Relaxed structures from a DFT study of Cr on Si's site in Si3N4 (P31c)

They can include metastable forms and reference structures, such as a clean host or a free molecule. Learned potentials proposed many of the starting structures, and made any amorphous part.

A periodic cell (CrN48Si35, charge -1, net moment 3 μB), relaxed in DD-RSH-CAM:
84
Lattice="3.8763 -6.7139 5.6197 -7.7525 0 5.6197 -3.8763 -6.7139 -5.6197" pbc="T T T"
N -3.864 -6.742 -3.989
N -2.689 -8.882 -2.62
N -6.352 -6.702 -2.585
N -2.596 -4.607 -2.616
N -1.74 -11.255 -1.411
N -5.027 -9.332 -1.285
N -8.808 -6.381 -1.255
N -1.02 -6.346 -1.277
N -1.16 -2.626 -1.281
Si -3.536 -8.412 -1.167
N -3.884 -6.695 -1.2
Si -5.514 -6.13 -1.17
Si -2.566 -5.577 -1.177
N -5.62 -4.398 -1.221
Cr -1.159 -10.054 -0.056
Si -6.173 -9.586 -0.008
Si -7.981 -7.255 0.005
Si -0.199 -7.184 -0.003
Si -5.234 -3.268 0.013
Si -2.312 -2.876 0.003
N -2.608 -8.747 0.185
N -6.332 -6.749 0.215
N -2.695 -4.56 0.204
N -5.57 -9.024 1.536
N -8.782 -7.01 1.538
N -1.034 -6.996 1.523
N -5.031 -4.079 1.54
N -1.688 -2.313 1.533
Si -10.308 -7.854 1.637
Si -2.558 -7.837 1.599
Si -5.502 -7.286 1.643
N -3.883 -6.699 1.649
Si -3.564 -5.007 1.639
Si -1.633 -0.572 1.641
Si 0.271 -11.746 1.678
N -1.205 -10.965 1.675
N -3.892 -11.193 2.522
N -7.743 -4.464 2.486
N -0.021 -4.494 2.46
Si -4.112 -12.867 2.826
Si -2.319 -10.552 2.84
Si -5.221 -10.153 2.809
Si -0.228 -6.174 2.805
Si -7.973 -6.143 2.813
Si 1.551 -3.863 2.78
Si -6.178 -3.817 2.801
Si -9.092 -3.434 2.796
Si -1.338 -3.443 2.805
N -6.508 -11.309 3.009
N -2.666 -8.847 3.005
N 1.374 -6.799 3.006
N -6.323 -6.66 3.022
N -2.622 -4.599 3.018
N -6.561 -2.135 3.009
N -4.991 -9.35 4.338
N -1.031 -6.405 4.346
N -5.548 -4.376 4.321
Si -6.487 -12.29 4.439
Si -3.54 -8.406 4.428
N -3.87 -6.706 4.449
Si 2.212 -6.198 4.4
Si -5.494 -6.108 4.449
Si -2.557 -5.581 4.445
Si -7.438 -1.707 4.443
N -7.604 -8.764 5.191
N -0.01 -8.953 5.324
N -3.868 -2.22 5.306
Si -6.164 -9.543 5.591
Si -0.23 -7.269 5.626
Si -5.209 -3.26 5.6
N -6.715 -11.214 5.789
N -2.615 -8.795 5.827
N 1.421 -6.783 5.82
N -2.683 -4.558 5.823
N -6.484 -2.105 5.813
N -6.309 -6.619 5.863
N -5.53 -9.025 7.127
N -5.042 -4.079 7.117
Si -5.511 -7.284 7.241
N -1.034 -7.009 7.16
Si -3.579 -4.994 7.25
Si -2.568 -7.819 7.257
N -3.881 -6.697 7.264
N -3.889 -6.736 10.06

A periodic cell (CrN48Si35, charge -2, net moment 4 μB), relaxed in DD-RSH-CAM:
84
Lattice="3.8763 -6.7139 5.6197 -7.7525 0 5.6197 -3.8763 -6.7139 -5.6197" pbc="T T T"
N -3.852 -6.752 -3.989
N -2.704 -8.885 -2.613
N -6.355 -6.711 -2.575
N -2.578 -4.614 -2.603
N -5.037 -9.331 -1.282
N -8.8 -6.397 -1.254
N -1.025 -6.355 -1.264
N -1.151 -2.638 -1.275
Si -3.559 -8.389 -1.162
N -3.898 -6.667 -1.213
Si -5.521 -6.115 -1.164
Si -2.563 -5.573 -1.167
N -5.66 -4.389 -1.172
Cr -1.3 -10.051 -0.031
Si -6.168 -9.589 0.004
Si -7.975 -7.258 0.01
Si -0.2 -7.236 -0.004
Si -5.241 -3.259 0.036
Si -2.308 -2.877 0.008
N -2.729 -8.669 0.227
N -6.327 -6.753 0.223
N -2.695 -4.559 0.221
N -8.772 -7.032 1.548
N -1.04 -6.999 1.526
N -1.684 -2.313 1.536
N -5.582 -9.018 1.553
Si -10.307 -7.865 1.644
Si -2.574 -7.818 1.625
N -5.023 -4.061 1.559
Si -1.624 -0.561 1.645
Si 0.284 -11.747 1.682
Si -5.505 -7.278 1.658
N -3.896 -6.672 1.694
Si -3.565 -4.996 1.66
N -1.192 -11.027 1.773
N -3.888 -11.186 2.541
N -7.738 -4.473 2.499
N -0.012 -4.505 2.476
Si -4.107 -12.863 2.835
Si -5.223 -10.153 2.825
Si -7.981 -6.154 2.828
Si -0.224 -6.194 2.806
Si 1.572 -3.869 2.775
Si -6.179 -3.821 2.808
Si -9.09 -3.44 2.794
Si -1.324 -3.443 2.81
Si -2.308 -10.547 2.869
N -6.494 -11.326 3.021
N -2.671 -8.838 3.032
N 1.352 -6.869 3.018
N -6.327 -6.656 3.035
N -2.615 -4.593 3.033
N -6.557 -2.141 3.017
N 2.252 -4.616 4.078
N -5.544 -4.381 4.32
N -4.99 -9.355 4.351
Si -3.549 -8.408 4.45
N -1.028 -6.404 4.356
Si 2.233 -6.225 4.372
Si -6.483 -12.3 4.463
N -3.872 -6.703 4.471
Si -5.5 -6.113 4.466
Si -2.554 -5.582 4.457
Si -7.428 -1.722 4.455
N -7.598 -8.782 5.157
N -0.01 -8.953 5.339
N -3.86 -2.22 5.304
Si -6.198 -9.569 5.593
Si -0.223 -7.266 5.633
Si -5.196 -3.263 5.592
N -6.62 -11.263 5.831
N -2.615 -8.785 5.848
N 1.43 -6.784 5.816
N -2.677 -4.562 5.836
N -6.471 -2.117 5.818
N -6.314 -6.624 5.875
N -5.522 -9.038 7.123
N -5.032 -4.068 7.097
Si -5.522 -7.305 7.245
N -1.033 -7.005 7.168
Si -2.57 -7.811 7.272
N -3.89 -6.697 7.282
Si -3.583 -4.992 7.27
N -3.872 -6.765 10.069

A periodic cell (CrN48Si35, charge -3, net moment 5 μB), relaxed in DD-RSH-CAM:
84
Lattice="3.8763 -6.7139 5.6197 -7.7525 0 5.6197 -3.8763 -6.7139 -5.6197" pbc="T T T"
N -3.854 -6.731 -4.012
N -2.71 -8.849 -2.644
N -6.345 -6.693 -2.594
N -2.551 -4.636 -2.609
N -5.058 -9.303 -1.294
N -8.785 -6.403 -1.269
N -1.025 -6.385 -1.255
N -1.144 -2.65 -1.278
Si -3.552 -8.404 -1.162
N -3.903 -6.66 -1.237
Si -5.513 -6.104 -1.177
Si -2.559 -5.59 -1.173
N -5.667 -4.378 -1.169
Cr -1.753 -10.207 -0.097
Si -6.165 -9.588 0.002
Si -7.964 -7.253 -0.001
Si -0.23 -7.308 0.013
Si -5.243 -3.249 0.033
Si -2.302 -2.88 0.005
N -6.317 -6.746 0.216
N -2.69 -4.56 0.214
N -2.809 -8.57 0.273
N -8.762 -7.028 1.535
N -1.046 -6.971 1.548
N -1.674 -2.313 1.532
N -5.591 -9.016 1.555
Si -10.306 -7.842 1.617
N -5.015 -4.044 1.558
Si -1.612 -0.556 1.633
Si 0.295 -11.718 1.656
Si -2.58 -7.775 1.664
Si -5.503 -7.276 1.656
N -3.912 -6.636 1.732
Si -3.559 -4.978 1.661
N -1.124 -10.928 1.794
N -3.867 -11.17 2.544
N -7.724 -4.483 2.507
N 0.02 -4.494 2.527
Si -4.1 -12.846 2.825
Si -5.211 -10.146 2.829
Si -7.987 -6.163 2.837
Si -0.208 -6.187 2.82
Si -6.17 -3.827 2.808
Si 1.607 -3.838 2.822
Si -9.081 -3.453 2.786
Si -1.309 -3.437 2.821
Si -2.283 -10.514 2.858
N -6.458 -11.342 3.008
N 1.349 -6.903 3.028
N -6.333 -6.667 3.037
N -2.607 -4.585 3.034
N -6.547 -2.149 3.01
N -2.681 -8.815 3.054
N 2.464 -4.681 3.954
N -5.541 -4.386 4.323
N -5.02 -9.344 4.358
N -1.033 -6.401 4.361
Si 2.276 -6.247 4.351
Si -7.415 -1.743 4.448
Si -6.473 -12.303 4.461
Si -3.574 -8.407 4.463
N -3.88 -6.697 4.487
Si -5.515 -6.124 4.474
Si -2.558 -5.575 4.464
N -7.683 -8.873 5.259
N -0.005 -8.948 5.339
N -3.853 -2.216 5.294
Si -6.253 -9.599 5.604
Si -0.212 -7.255 5.627
Si -5.188 -3.256 5.589
N -6.537 -11.308 5.845
N 1.445 -6.778 5.801
N -2.687 -4.559 5.843
N -6.463 -2.117 5.807
N -2.618 -8.777 5.851
N -6.333 -6.656 5.871
N -5.509 -9.055 7.121
N -5.03 -4.041 7.091
Si -5.531 -7.326 7.241
N -1.026 -6.998 7.161
Si -2.569 -7.804 7.274
N -3.899 -6.699 7.289
Si -3.603 -4.984 7.294
N -3.841 -6.799 10.07

A periodic cell (CrN48Si35, charge -4, net moment 4 μB), relaxed in DD-RSH-CAM:
84
Lattice="3.8763 -6.7139 5.6197 -7.7525 0 5.6197 -3.8763 -6.7139 -5.6197" pbc="T T T"
Si -5.437 -6.928 -3.975
N -3.684 -6.873 -4.025
N -2.64 -8.897 -2.588
N -2.597 -4.589 -2.615
N -6.42 -6.808 -2.503
N -1.639 -11.25 -1.408
N -5.019 -9.314 -1.289
N -3.911 -6.63 -1.263
N -1.034 -6.359 -1.265
N -5.599 -4.329 -1.275
N -1.155 -2.617 -1.268
Si -3.553 -8.352 -1.189
N -8.8 -6.402 -1.248
Si -5.535 -6.056 -1.214
Si -2.573 -5.548 -1.168
Si -6.129 -9.574 0.006
Si -7.93 -7.253 -0.009
Si -0.252 -7.292 0.016
Si -5.261 -3.243 -0.015
Si -2.303 -2.8 0.054
N -2.741 -8.591 0.191
N -6.305 -6.699 0.217
N -2.682 -4.518 0.211
Cr -1.495 -10.208 0.398
N -8.698 -7.074 1.549
N -1.058 -6.968 1.544
N -5.041 -4.048 1.53
N -1.673 -2.226 1.544
N -5.573 -8.995 1.557
Si -10.203 -7.957 1.641
Si -5.48 -7.25 1.646
Si -3.559 -4.969 1.639
Si 0.37 -11.892 1.652
N -1.301 -11.808 1.738
Si -2.571 -7.857 1.658
N -3.888 -6.633 1.683
N -3.85 -11.168 2.532
N -7.745 -4.468 2.515
N -0.004 -4.466 2.497
Si -2.165 -10.441 2.646
Si -4.093 -12.838 2.844
Si -5.159 -10.124 2.845
Si -7.969 -6.161 2.836
Si -0.235 -6.152 2.801
Si 1.594 -3.865 2.847
Si -6.18 -3.807 2.797
Si -9.099 -3.42 2.804
Si -1.334 -3.375 2.776
N -6.46 -11.316 3.023
N 1.37 -6.782 3
N -6.318 -6.646 3.035
N -2.621 -4.557 3.025
N -6.558 -2.129 3.022
N -2.856 -8.744 3.087
N -5.538 -4.372 4.313
N -5.057 -9.34 4.4
N -1.04 -6.381 4.351
Si 2.232 -6.173 4.386
Si -2.565 -5.557 4.444
Si -6.46 -12.29 4.467
Si -3.632 -8.372 4.499
N -3.903 -6.649 4.528
Si -5.522 -6.099 4.475
Si -7.426 -1.71 4.469
N -7.69 -8.864 5.28
N -0.03 -8.935 5.334
N -3.829 -2.224 5.307
Si -6.261 -9.59 5.635
Si -0.231 -7.254 5.627
Si -5.159 -3.28 5.595
N 1.416 -6.823 5.752
N -2.665 -4.543 5.836
N -6.431 -2.155 5.795
N -6.529 -11.305 5.866
N -2.643 -8.774 5.861
N -6.348 -6.644 5.861
N -5.526 -9.019 7.142
N -5.015 -4.074 7.127
Si -5.53 -7.285 7.239
N -1.041 -6.979 7.163
Si -2.565 -7.799 7.276
N -3.889 -6.685 7.29
Si -3.55 -4.983 7.279
N -3.869 -6.744 10.065

A periodic cell (CrN48Si35, charge +2), relaxed in HSE06:
84
Lattice="3.8763 -6.7139 5.6197 -7.7525 0 5.6197 -3.8763 -6.7139 -5.6197" pbc="T T T"
N -3.882 -6.719 -3.977
N -2.654 -8.845 -2.606
N -6.324 -6.668 -2.598
N -2.63 -4.593 -2.6
N -1.682 -11.116 -1.276
N -5.031 -9.34 -1.271
N -8.784 -6.4 -1.273
N -1.038 -6.411 -1.284
N -5.556 -4.402 -1.263
N -1.167 -2.607 -1.274
Si -3.595 -8.408 -1.238
N -3.868 -6.72 -1.16
Si -5.511 -6.138 -1.159
Si -2.563 -5.581 -1.167
Cr -1.341 -10.001 0.027
Si -6.186 -9.599 0.007
Si -7.974 -7.261 -0.002
Si -0.214 -7.179 0.008
Si -5.218 -3.27 0.017
Si -2.307 -2.886 0.003
N -2.596 -8.863 0.208
N -6.327 -6.742 0.218
N -2.672 -4.575 0.214
N -1.174 -10.82 1.547
N -5.538 -9.026 1.526
N -8.789 -7.001 1.524
N -1.027 -7.018 1.534
N -5.037 -4.103 1.536
N -1.686 -2.317 1.537
Si 0.362 -11.764 1.642
Si -10.304 -7.831 1.62
Si -5.511 -7.293 1.643
N -3.87 -6.72 1.64
Si -3.563 -5.005 1.641
Si -1.639 -0.588 1.647
Si -2.551 -7.801 1.713
N -3.892 -11.193 2.506
N -7.757 -4.473 2.504
N 0.004 -4.479 2.522
Si -4.106 -12.884 2.814
Si -5.244 -10.154 2.804
Si -7.973 -6.156 2.798
Si -0.224 -6.163 2.832
Si -6.181 -3.826 2.809
Si 1.563 -3.81 2.752
Si -9.093 -3.429 2.82
Si -1.359 -3.444 2.81
Si -2.357 -10.552 2.876
N -6.525 -11.306 3.027
N -2.674 -8.861 3.037
N -6.334 -6.692 3.028
N 1.42 -6.691 3.023
N -2.62 -4.612 3.022
N -6.553 -2.142 3.025
N -5.045 -9.33 4.338
N -1.035 -6.419 4.344
N -5.559 -4.399 4.336
Si -6.438 -12.312 4.433
Si -5.5 -6.125 4.441
Si -3.569 -8.407 4.473
N -3.876 -6.713 4.452
Si 2.248 -6.209 4.451
Si -2.56 -5.59 4.455
Si -7.432 -1.715 4.451
N 0 -8.95 5.316
N -7.754 -8.914 5.333
N -3.872 -2.231 5.312
Si -6.145 -9.61 5.628
Si -0.237 -7.271 5.629
Si -5.213 -3.273 5.605
N -6.605 -11.271 5.81
N -2.627 -8.829 5.839
N -6.324 -6.726 5.836
N 1.414 -6.735 5.841
N -2.669 -4.572 5.833
N -6.497 -2.12 5.835
N -5.033 -4.098 7.144
N -5.582 -9.025 7.153
N -1.033 -7.016 7.158
Si -3.559 -5.017 7.249
Si -2.559 -7.84 7.266
Si -5.498 -7.287 7.258
N -3.874 -6.715 7.266
N -3.872 -6.721 10.076

A periodic cell (CrN48Si35, charge +1, net moment 1 μB), relaxed in HSE06:
84
Lattice="3.8763 -6.7139 5.6197 -7.7525 0 5.6197 -3.8763 -6.7139 -5.6197" pbc="T T T"
N -3.885 -6.712 -3.97
N -2.668 -8.855 -2.603
N -6.335 -6.677 -2.588
N -2.624 -4.594 -2.597
N -1.703 -11.157 -1.329
N -5.026 -9.342 -1.268
N -8.793 -6.391 -1.261
N -1.038 -6.393 -1.278
N -5.572 -4.404 -1.256
N -1.165 -2.615 -1.269
Si -3.566 -8.42 -1.198
N -3.871 -6.72 -1.159
Si -5.51 -6.14 -1.157
Si -2.569 -5.578 -1.163
Cr -1.279 -10.005 0.001
Si -6.183 -9.597 0.005
Si -7.982 -7.26 0.008
Si -0.215 -7.18 0.008
Si -5.225 -3.271 0.015
Si -2.311 -2.883 0.007
N -2.584 -8.828 0.218
N -6.333 -6.741 0.223
N -2.682 -4.571 0.219
N -5.549 -9.025 1.532
N -8.794 -7.002 1.535
N -1.034 -7.012 1.53
N -5.039 -4.097 1.539
N -1.692 -2.312 1.54
N -1.181 -10.827 1.583
Si -10.315 -7.834 1.634
Si -5.511 -7.291 1.648
Si -3.566 -5.007 1.649
Si -1.642 -0.581 1.648
Si 0.326 -11.741 1.659
Si -2.556 -7.82 1.682
N -3.877 -6.715 1.65
N -3.898 -11.194 2.511
N -7.756 -4.471 2.501
N -0.015 -4.484 2.487
Si -4.112 -12.88 2.821
Si -5.241 -10.153 2.811
Si -7.976 -6.153 2.807
Si -0.233 -6.163 2.824
Si -6.182 -3.823 2.811
Si 1.549 -3.831 2.774
Si -9.094 -3.43 2.822
Si -1.356 -3.442 2.811
Si -2.353 -10.551 2.862
N -6.52 -11.306 3.025
N -2.675 -8.857 3.037
N -6.336 -6.689 3.032
N 1.402 -6.715 3.026
N -2.63 -4.601 3.032
N -6.555 -2.139 3.027
N -5.035 -9.335 4.346
N -1.036 -6.41 4.349
N -5.561 -4.393 4.337
Si -6.459 -12.306 4.437
Si 2.238 -6.181 4.442
Si -5.504 -6.121 4.448
Si -3.563 -8.405 4.465
N -3.88 -6.71 4.459
Si -2.563 -5.586 4.458
Si -7.438 -1.71 4.455
N -7.71 -8.876 5.292
N -0.005 -8.949 5.319
N -3.875 -2.228 5.314
Si -6.149 -9.592 5.63
Si -0.233 -7.266 5.63
Si -5.221 -3.269 5.613
N -6.651 -11.251 5.805
N -2.628 -8.822 5.841
N -6.324 -6.704 5.848
N 1.415 -6.737 5.841
N -2.677 -4.569 5.838
N -6.501 -2.111 5.836
N -5.044 -4.096 7.141
N -5.564 -9.025 7.155
N -1.035 -7.017 7.162
Si -2.565 -7.834 7.268
Si -5.506 -7.285 7.264
N -3.88 -6.71 7.27
Si -3.572 -5.009 7.257
N -3.88 -6.725 10.077

A periodic cell (CrN48Si35, charge +1, net moment 1 μB), relaxed in DD-RSH-CAM:
84
Lattice="3.8763 -6.7139 5.6197 -7.7525 0 5.6197 -3.8763 -6.7139 -5.6197" pbc="T T T"
N -3.882 -6.727 -3.969
N -2.675 -8.863 -2.609
N -6.337 -6.669 -2.589
N -2.605 -4.61 -2.601
N -1.704 -11.193 -1.371
N -5.025 -9.346 -1.268
N -8.801 -6.376 -1.251
N -1.037 -6.394 -1.27
N -1.166 -2.618 -1.268
Si -3.591 -8.404 -1.235
N -3.874 -6.71 -1.166
Si -5.517 -6.132 -1.155
Si -2.563 -5.575 -1.161
N -5.587 -4.4 -1.229
Cr -1.154 -10.116 -0.01
Si -6.186 -9.592 0.011
Si -7.984 -7.254 0.011
Si -0.197 -7.174 0.013
Si -5.229 -3.265 0.027
Si -2.313 -2.879 0.009
N -2.59 -8.827 0.202
N -6.332 -6.749 0.22
N -2.691 -4.566 0.216
N -5.534 -9.024 1.532
N -8.795 -7 1.538
N -1.044 -7.008 1.525
N -5.039 -4.09 1.546
N -1.696 -2.314 1.545
N -1.172 -10.847 1.644
Si -10.312 -7.838 1.628
Si -5.513 -7.286 1.649
Si -3.571 -5.002 1.648
Si -1.644 -0.58 1.645
Si 0.303 -11.751 1.683
Si -2.56 -7.8 1.7
N -3.881 -6.707 1.651
N -3.89 -11.185 2.529
N -7.752 -4.471 2.519
N -0.018 -4.489 2.489
Si -4.114 -12.869 2.828
Si -5.236 -10.155 2.817
Si -7.979 -6.152 2.813
Si -0.232 -6.167 2.824
Si -6.183 -3.818 2.813
Si 1.55 -3.845 2.768
Si -1.356 -3.452 2.805
Si -9.091 -3.432 2.821
Si -2.337 -10.55 2.876
N -6.517 -11.309 3.017
N -2.693 -8.856 3.027
N -6.334 -6.678 3.031
N 1.391 -6.739 3.013
N -2.626 -4.607 3.026
N -6.566 -2.139 3.02
N -5.029 -9.339 4.35
N -1.036 -6.411 4.349
N -5.556 -4.387 4.334
Si -6.477 -12.302 4.433
Si 2.232 -6.198 4.422
Si -5.497 -6.114 4.446
Si -3.567 -8.405 4.468
N -3.876 -6.709 4.455
Si -2.562 -5.585 4.457
Si -7.44 -1.711 4.452
N -0.008 -8.95 5.336
N -7.696 -8.842 5.307
N -3.873 -2.222 5.329
Si -6.162 -9.569 5.623
Si -0.234 -7.268 5.634
Si -5.217 -3.266 5.61
N -6.737 -11.224 5.788
N -2.622 -8.808 5.838
N 1.418 -6.758 5.83
N -6.311 -6.689 5.847
N -2.683 -4.561 5.831
N -6.492 -2.105 5.826
N -5.55 -9.031 7.148
N -5.043 -4.092 7.131
N -1.033 -7.01 7.167
Si -2.564 -7.827 7.268
Si -5.502 -7.29 7.258
N -3.88 -6.706 7.269
Si -3.574 -5.006 7.252
N -3.885 -6.733 10.069
